Relaxed structures: SrReO3

In SrReO3, every Sr atom was replaced by Ba or Pb. Each began in the structure of SrReO3, and the atoms and the lattice relaxed within its symmetry.

BaReO3 (P63mc), held on the lattice of SrReO3, relaxed in PBEsol (VASP):
{"group": "P6_3mc", "cell": {"a": 5.543, "c": 5.358}, "sites": [["Ba", "2b", "1/3", "2/3", 0.2865], ["O", "6c", 0.1564, 0.3128, 0.7017], ["Re", "2a", 0, 0, 0.4544]]}
